Relaxed structures: NiCu2Al

A uniaxial stress strained NiCu2Al along [0001]. Positive strain is tensile. The atoms and the rest of the lattice relaxed, so that the only stress is the imposed one.

NiCu2Al (R-3m), relaxed in TPSS (VASP):
{"group": "R-3m", "cell": {"a": 2.611, "c": 24.519}, "sites": [["Al", "3b", 0, 0, 0.5], ["Cu", "6c", 0, 0, 0.2521], ["Ni", "3a", 0, 0, 0]]}

NiCu2Al (R-3m), relaxed in vdW-DF-cx (SIESTA):
{"group": "R-3m", "cell": {"a": 2.613, "c": 24.537}, "sites": [["Al", "3b", 0, 0, 0.5], ["Cu", "6c", 0, 0, 0.2525], ["Ni", "3a", 0, 0, 0]]}

NiCu2Al (R-3m), +0.75% uniaxial strain along [0001], relaxed in PBEsol (VASP):
{"group": "R-3m", "cell": {"a": 2.603, "c": 24.526}, "sites": [["Al", "3b", 0, 0, 0.5], ["Cu", "6c", 0, 0, 0.2521], ["Ni", "3a", 0, 0, 0]]}

NiCu2Al (R-3m), +0.75% uniaxial strain along [0001], relaxed in vdW-DF-cx (SIESTA):
{"group": "R-3m", "cell": {"a": 2.609, "c": 24.72}, "sites": [["Al", "3b", 0, 0, 0.5], ["Cu", "6c", 0, 0, 0.2526], ["Ni", "3a", 0, 0, 0]]}

NiCu2Al (R-3m), +1.5% uniaxial strain along [0001], relaxed in PBEsol (VASP):
{"group": "R-3m", "cell": {"a": 2.598, "c": 24.709}, "sites": [["Al", "3b", 0, 0, 0.5], ["Cu", "6c", 0, 0, 0.2522], ["Ni", "3a", 0, 0, 0]]}

NiCu2Al (R-3m), +1.5% uniaxial strain along [0001], relaxed in vdW-DF-cx (SIESTA):
{"group": "R-3m", "cell": {"a": 2.605, "c": 24.904}, "sites": [["Al", "3b", 0, 0, 0.5], ["Cu", "6c", 0, 0, 0.2526], ["Ni", "3a", 0, 0, 0]]}

NiCu2Al (R-3m), +2.25% uniaxial strain along [0001], relaxed in PBEsol (VASP):
{"group": "R-3m", "cell": {"a": 2.593, "c": 24.891}, "sites": [["Al", "3b", 0, 0, 0.5], ["Cu", "6c", 0, 0, 0.2523], ["Ni", "3a", 0, 0, 0]]}

NiCu2Al (R-3m), +2.25% uniaxial strain along [0001], relaxed in TPSS (VASP):
{"group": "R-3m", "cell": {"a": 2.598, "c": 25.071}, "sites": [["Al", "3b", 0, 0, 0.5], ["Cu", "6c", 0, 0, 0.2524], ["Ni", "3a", 0, 0, 0]]}

NiCu2Al (R-3m), +2.25% uniaxial strain along [0001], relaxed in vdW-DF-cx (SIESTA):
{"group": "R-3m", "cell": {"a": 2.602, "c": 25.088}, "sites": [["Al", "3b", 0, 0, 0.5], ["Cu", "6c", 0, 0, 0.2526], ["Ni", "3a", 0, 0, 0]]}

NiCu2Al (R-3m), +2.25% uniaxial strain along [0001], other dimensions held, relaxed in PBEsol (VASP):
{"group": "R-3m", "cell": {"a": 2.608, "c": 24.891}, "sites": [["Al", "3b", 0, 0, 0.5], ["Cu", "6c", 0, 0, 0.2523], ["Ni", "3a", 0, 0, 0]]}

NiCu2Al (R-3m), +2.25% uniaxial strain along [0001], other dimensions held, relaxed in vdW-DF-cx (SIESTA):
{"group": "R-3m", "cell": {"a": 2.614, "c": 25.088}, "sites": [["Al", "3b", 0, 0, 0.5], ["Cu", "6c", 0, 0, 0.2526], ["Ni", "3a", 0, 0, 0]]}
